Relaxed structures: PbSrPt2O6

In PbSrPt2O6, every Pt atom was replaced by Ti, Sn, Hf or Ir. Each began in the structure of PbSrPt2O6, and the atoms and the lattice relaxed within its symmetry.

PbSrPt2O6 (P-6m2), unstable to distortion according to a learned potential, relaxed in LAK (VASP):
{"group": "P-6m2", "cell": {"a": 5.494, "c": 5.578}, "sites": [["O", "3j", 0.3501, 0.175, 0], ["O", "3k", 0.5092, 0.0184, 0.5], ["Pb", "1c", "1/3", "2/3", 0], ["Pt", "2i", "2/3", "1/3", 0.2501], ["Sr", "1b", 0, 0, 0.5]]}

PbSrTi2O6 (P-6m2), unstable to distortion according to a learned potential, relaxed in PBEsol (VASP):
{"group": "P-6m2", "cell": {"a": 5.512, "c": 5.025}, "sites": [["O", "3j", 0.3517, 0.1759, 0], ["O", "3k", 0.5099, 0.0197, 0.5], ["Pb", "1c", "1/3", "2/3", 0], ["Sr", "1b", 0, 0, 0.5], ["Ti", "2i", "2/3", "1/3", 0.2503]]}

PbSrTi2O6 (P-6m2), unstable to distortion according to a learned potential, relaxed in LAK (VASP):
{"group": "P-6m2", "cell": {"a": 5.609, "c": 5.09}, "sites": [["O", "3j", 0.3549, 0.1775, 0], ["O", "3k", 0.5114, 0.0228, 0.5], ["Pb", "1c", "1/3", "2/3", 0], ["Sr", "1b", 0, 0, 0.5], ["Ti", "2i", "2/3", "1/3", 0.2503]]}

PbSrSn2O6 (P-6m2), unstable to distortion according to a learned potential, relaxed in PBEsol (VASP):
{"group": "P-6m2", "cell": {"a": 5.642, "c": 5.447}, "sites": [["O", "3j", 0.3423, 0.1712, 0], ["O", "3k", 0.5051, 0.0101, 0.5], ["Pb", "1c", "1/3", "2/3", 0], ["Sn", "2i", "2/3", "1/3", 0.2501], ["Sr", "1b", 0, 0, 0.5]]}

PbSrSn2O6 (P-6m2), unstable to distortion according to a learned potential, relaxed in LAK (VASP):
{"group": "P-6m2", "cell": {"a": 5.721, "c": 5.455}, "sites": [["O", "3j", 0.3482, 0.1741, 0], ["O", "3k", 0.5079, 0.0158, 0.5], ["Pb", "1c", "1/3", "2/3", 0], ["Sn", "2i", "2/3", "1/3", 0.2502], ["Sr", "1b", 0, 0, 0.5]]}

PbSrHf2O6 (P-6m2), unstable to distortion according to a learned potential, relaxed in PBEsol (VASP):
{"group": "P-6m2", "cell": {"a": 5.641, "c": 5.475}, "sites": [["Hf", "2i", "2/3", "1/3", 0.2502], ["O", "3j", 0.3471, 0.1735, 0], ["O", "3k", 0.5078, 0.0156, 0.5], ["Pb", "1c", "1/3", "2/3", 0], ["Sr", "1b", 0, 0, 0.5]]}

PbSrHf2O6 (P-6m2), unstable to distortion according to a learned potential, relaxed in LAK (VASP):
{"group": "P-6m2", "cell": {"a": 5.734, "c": 5.517}, "sites": [["Hf", "2i", "2/3", "1/3", 0.2503], ["O", "3j", 0.3512, 0.1756, 0], ["O", "3k", 0.5097, 0.0195, 0.5], ["Pb", "1c", "1/3", "2/3", 0], ["Sr", "1b", 0, 0, 0.5]]}

PbSrIr2O6 (P-6m2), unstable to distortion according to a learned potential, relaxed in PBEsol (VASP):
{"group": "P-6m2", "cell": {"a": 5.492, "c": 5.145}, "sites": [["Ir", "2i", "2/3", "1/3", 0.2495], ["O", "3j", 0.3375, 0.1687, 0], ["O", "3k", 0.5033, 0.0066, 0.5], ["Pb", "1c", "1/3", "2/3", 0], ["Sr", "1b", 0, 0, 0.5]]}

PbSrIr2O6 (P-6m2), unstable to distortion according to a learned potential, relaxed in LAK (VASP):
{"group": "P-6m2", "cell": {"a": 5.614, "c": 5.132}, "sites": [["Ir", "2i", "2/3", "1/3", 0.2497], ["O", "3j", 0.3385, 0.1692, 0], ["O", "3k", 0.5034, 0.0068, 0.5], ["Pb", "1c", "1/3", "2/3", 0], ["Sr", "1b", 0, 0, 0.5]]}

PbSrHf2O6 (P-6m2), held on the lattice of PbSrPt2O6, relaxed in r2SCAN (VASP):
{"group": "P-6m2", "cell": {"a": 5.443, "c": 5.551}, "sites": [["Hf", "2i", "2/3", "1/3", 0.2503], ["O", "3j", 0.3408, 0.1704, 0], ["O", "3k", 0.5048, 0.0095, 0.5], ["Pb", "1c", "1/3", "2/3", 0], ["Sr", "1b", 0, 0, 0.5]]}

PbSrHf2O6 (P-6m2), held on the lattice of PbSrPt2O6, relaxed in PBEsol (VASP):
{"group": "P-6m2", "cell": {"a": 5.387, "c": 5.571}, "sites": [["Hf", "2i", "2/3", "1/3", 0.2503], ["O", "3j", 0.3382, 0.1691, 0], ["O", "3k", 0.5035, 0.007, 0.5], ["Pb", "1c", "1/3", "2/3", 0], ["Sr", "1b", 0, 0, 0.5]]}

PbSrHf2O6 (P-6m2), held on the lattice of PbSrPt2O6, relaxed in LAK (VASP):
{"group": "P-6m2", "cell": {"a": 5.494, "c": 5.578}, "sites": [["Hf", "2i", "2/3", "1/3", 0.2503], ["O", "3j", 0.3424, 0.1712, 0], ["O", "3k", 0.5054, 0.0108, 0.5], ["Pb", "1c", "1/3", "2/3", 0], ["Sr", "1b", 0, 0, 0.5]]}
